Relaxed structures: ScGe

Films of ScGe were cut with (001) or (101) faces. Each has the bulk's composition, and bare surfaces. The in-plane lattice was held at the bulk's, and all atoms relaxed.

ScGe (I41/amd), relaxed in r2SCAN:
{"group": "I4_1/amd", "origin": 2, "cell": {"a": 3.887, "c": 20.198}, "sites": [["Ge", "8e", 0, 0.25, 0.2053], ["Sc", "8e", 0, 0.25, 0.0685]]}

ScGe (I41/amd), relaxed in PBEsol:
{"group": "I4_1/amd", "origin": 2, "cell": {"a": 3.849, "c": 20.048}, "sites": [["Ge", "8e", 0, 0.25, 0.0444], ["Sc", "8e", 0, 0.25, 0.1812]]}

The (001) surface of ScGe (I41/amd), 10.0 Å film, relaxed in r2SCAN:
8
Lattice="3.8869 0 0 0 3.8869 0 0 0 20.7572" pbc="T T F"
Sc 0 0 6.58
Ge 1.943 1.943 6.817
Ge 0 1.943 8.771
Sc 1.943 0 9.209
Sc 0 1.943 11.548
Ge 1.943 0 11.986
Ge 1.943 1.943 13.941
Sc 0 0 14.177

The (001) surface of ScGe (I41/amd), 10.0 Å film, relaxed in PBEsol:
8
Lattice="3.8488 0 0 0 3.8488 0 0 0 20.7572" pbc="T T F"
Sc 0 0 6.609
Ge 1.924 1.924 6.878
Ge 0 1.924 8.78
Sc 1.924 0 9.224
Sc 0 1.924 11.533
Ge 1.924 0 11.977
Ge 1.924 1.924 13.879
Sc 0 0 14.148

The (101) surface of ScGe (I41/amd), 7.6 Å film, relaxed in r2SCAN:
16
Lattice="3.8869 0 0 -1.9435 10.2845 0 0 0 20.044" pbc="T T F"
Sc 1.943 3.668 6.809
Ge 1.943 6.432 6.952
Sc 0 8.401 7.438
Ge 1.943 0.97 7.705
Ge 0 2.625 8.368
Sc 0 5.35 8.818
Ge 1.943 7.597 9.203
Sc 0 0.013 9.727
Sc 1.943 2.747 10.317
Ge 1.943 5.447 10.841
Sc 0 7.694 11.226
Ge 1.943 0.135 11.676
Ge 0 1.79 12.339
Sc 0 4.644 12.606
Ge 1.943 6.613 13.092
Sc 1.943 9.377 13.235

The (101) surface of ScGe (I41/amd), 7.6 Å film, relaxed in PBEsol:
16
Lattice="3.8488 0 0 -1.9244 10.2071 0 0 0 20.044" pbc="T T F"
Sc 1.924 3.665 6.818
Ge 1.924 6.399 6.968
Sc 0 8.363 7.474
Ge 1.924 0.969 7.736
Ge 0 2.612 8.378
Sc 0 5.313 8.816
Ge 1.924 7.535 9.223
Sc 0 0.014 9.727
Sc 1.924 2.725 10.317
Ge 1.924 5.411 10.821
Sc 0 7.634 11.228
Ge 1.924 0.127 11.666
Ge 0 1.771 12.308
Sc 0 4.584 12.57
Ge 1.924 6.548 13.076
Sc 1.924 9.281 13.226
